Relaxed structures: RhPt3Zn4

The amount of Pd in RhPt3Zn4 was varied, by putting it in place of one Pt atom (site 2 of 3) in cells of 32 and 16 atoms. In each cell the atoms and the lattice relaxed.

RhPt3Zn4 (P4/mmm), relaxed in r2SCAN+SOC (our DFT code):
{"group": "P4/mmm", "cell": {"a": 4.276, "c": 6.053}, "sites": [["Pt", "1b", 0, 0, 0.5], ["Pt", "1c", 0.5, 0.5, 0], ["Pt", "1d", 0.5, 0.5, 0.5], ["Rh", "1a", 0, 0, 0], ["Zn", "4i", 0, 0.5, 0.2455]]}

RhPt3Zn4 (P4/mmm), relaxed in HSE06 (our DFT code):
{"group": "P4/mmm", "cell": {"a": 4.285, "c": 6.084}, "sites": [["Pt", "1b", 0, 0, 0.5], ["Pt", "1c", 0.5, 0.5, 0], ["Pt", "1d", 0.5, 0.5, 0.5], ["Rh", "1a", 0, 0, 0], ["Zn", "4i", 0, 0.5, 0.2448]]}

RhPt3Zn4 (P4/mmm), relaxed in HISS (our DFT code):
{"group": "P4/mmm", "cell": {"a": 4.268, "c": 6.063}, "sites": [["Pt", "1b", 0, 0, 0.5], ["Pt", "1c", 0.5, 0.5, 0], ["Pt", "1d", 0.5, 0.5, 0.5], ["Rh", "1a", 0, 0, 0], ["Zn", "4i", 0, 0.5, 0.2446]]}

RhPt3Zn4 (P4/mmm), relaxed in AM05 (SIESTA):
{"group": "P4/mmm", "cell": {"a": 4.24, "c": 6.024}, "sites": [["Pt", "1b", 0, 0, 0.5], ["Pt", "1c", 0.5, 0.5, 0], ["Pt", "1d", 0.5, 0.5, 0.5], ["Rh", "1a", 0, 0, 0], ["Zn", "4i", 0, 0.5, 0.2455]]}

Pd substituting for Pt (site 2 of 3) in RhPt3Zn4 (P4/mmm), 8.33% Pd, relaxed in r2SCAN (our DFT code):
{"group": "I4/mmm", "cell": {"a": 8.549, "c": 12.114}, "sites": [["Pd", "2b", 0, 0, 0.5], ["Pt", "2a", 0, 0, 0], ["Pt", "4c", 0, 0.5, 0], ["Pt", "4d", 0, 0.5, 0.25], ["Pt", "4e", 0, 0, 0.2506], ["Pt", "8f", 0.25, 0.25, 0.25], ["Rh", "8h", 0.2498, 0.2498, 0], ["Zn", "16n", 0, 0.2495, 0.3778], ["Zn", "16n", 0, 0.2499, 0.1228]]}

Pd substituting for Pt (site 2 of 3) in RhPt3Zn4 (P4/mmm), 8.33% Pd, relaxed in PBEsol (our DFT code):
{"group": "I4/mmm", "cell": {"a": 8.514, "c": 12.058}, "sites": [["Pd", "2b", 0, 0, 0.5], ["Pt", "2a", 0, 0, 0], ["Pt", "4c", 0, 0.5, 0], ["Pt", "4d", 0, 0.5, 0.25], ["Pt", "4e", 0, 0, 0.2504], ["Pt", "8f", 0.25, 0.25, 0.25], ["Rh", "8h", 0.2497, 0.2497, 0], ["Zn", "16n", 0, 0.2494, 0.3777], ["Zn", "16n", 0, 0.2499, 0.1229]]}

Pd substituting for Pt (site 2 of 3) in RhPt3Zn4 (P4/mmm), 8.33% Pd, relaxed in r2SCAN+SOC (our DFT code):
{"group": "I4/mmm", "cell": {"a": 8.547, "c": 12.105}, "sites": [["Pd", "2b", 0, 0, 0.5], ["Pt", "2a", 0, 0, 0], ["Pt", "4c", 0, 0.5, 0], ["Pt", "4d", 0, 0.5, 0.25], ["Pt", "4e", 0, 0, 0.2505], ["Pt", "8f", 0.25, 0.25, 0.25], ["Rh", "8h", 0.2498, 0.2498, 0], ["Zn", "16n", 0, 0.2495, 0.3777], ["Zn", "16n", 0, 0.2499, 0.1228]]}

Pd substituting for Pt (site 2 of 3) in RhPt3Zn4 (P4/mmm), 8.33% Pd, relaxed in HSE06 (our DFT code):
{"group": "I4/mmm", "cell": {"a": 8.565, "c": 12.17}, "sites": [["Pd", "2b", 0, 0, 0.5], ["Pt", "2a", 0, 0, 0], ["Pt", "4c", 0, 0.5, 0], ["Pt", "4d", 0, 0.5, 0.25], ["Pt", "4e", 0, 0, 0.2503], ["Pt", "8f", 0.25, 0.25, 0.25], ["Rh", "8h", 0.2497, 0.2497, 0], ["Zn", "16n", 0, 0.2496, 0.3781], ["Zn", "16n", 0, 0.25, 0.1224]]}

Pd substituting for Pt (site 2 of 3) in RhPt3Zn4 (P4/mmm), 16.7% Pd, relaxed in r2SCAN (our DFT code):
{"group": "I4/mmm", "cell": {"a": 6.053, "c": 12.075}, "sites": [["Pd", "2a", 0, 0, 0], ["Pt", "2b", 0, 0, 0.5], ["Pt", "4d", 0, 0.5, 0.25], ["Pt", "4e", 0, 0, 0.2485], ["Rh", "4c", 0, 0.5, 0], ["Zn", "16m", 0.25, 0.25, 0.1226]]}

Pd substituting for Pt (site 2 of 3) in RhPt3Zn4 (P4/mmm), 16.7% Pd, relaxed in PBEsol (our DFT code):
{"group": "I4/mmm", "cell": {"a": 6.027, "c": 12.018}, "sites": [["Pd", "2a", 0, 0, 0], ["Pt", "2b", 0, 0, 0.5], ["Pt", "4d", 0, 0.5, 0.25], ["Pt", "4e", 0, 0, 0.2492], ["Rh", "4c", 0, 0.5, 0], ["Zn", "16m", 0.2496, 0.2496, 0.1226]]}

Pd substituting for Pt (site 2 of 3) in RhPt3Zn4 (P4/mmm), 16.7% Pd, relaxed in r2SCAN+SOC (our DFT code):
{"group": "I4/mmm", "cell": {"a": 6.047, "c": 12.081}, "sites": [["Pd", "2a", 0, 0, 0], ["Pt", "2b", 0, 0, 0.5], ["Pt", "4d", 0, 0.5, 0.25], ["Pt", "4e", 0, 0, 0.2486], ["Rh", "4c", 0, 0.5, 0], ["Zn", "16m", 0.25, 0.25, 0.1226]]}

Pd substituting for Pt (site 2 of 3) in RhPt3Zn4 (P4/mmm), 16.7% Pd, relaxed in HSE06 (our DFT code):
{"group": "I4/mmm", "cell": {"a": 6.061, "c": 12.147}, "sites": [["Pd", "2a", 0, 0, 0], ["Pt", "2b", 0, 0, 0.5], ["Pt", "4d", 0, 0.5, 0.25], ["Pt", "4e", 0, 0, 0.2487], ["Rh", "4c", 0, 0.5, 0], ["Zn", "16m", 0.2499, 0.2499, 0.3778]]}

Pd substituting for Pt (site 2 of 3) in RhPt3Zn4 (P4/mmm), 16.7% Pd, relaxed in HISS (our DFT code):
{"group": "I4/mmm", "cell": {"a": 6.033, "c": 12.125}, "sites": [["Pd", "2a", 0, 0, 0], ["Pt", "2b", 0, 0, 0.5], ["Pt", "4d", 0, 0.5, 0.25], ["Pt", "4e", 0, 0, 0.2485], ["Rh", "4c", 0, 0.5, 0], ["Zn", "16m", 0.2498, 0.2498, 0.3779]]}

Pd substituting for Pt (site 2 of 3) in RhPt3Zn4 (P4/mmm), 16.7% Pd, relaxed in AM05 (SIESTA):
{"group": "I4/mmm", "cell": {"a": 6.002, "c": 11.981}, "sites": [["Pd", "2a", 0, 0, 0], ["Pt", "2b", 0, 0, 0.5], ["Pt", "4d", 0, 0.5, 0.25], ["Pt", "4e", 0, 0, 0.2501], ["Rh", "4c", 0, 0.5, 0], ["Zn", "16m", 0.2489, 0.2489, 0.1224]]}
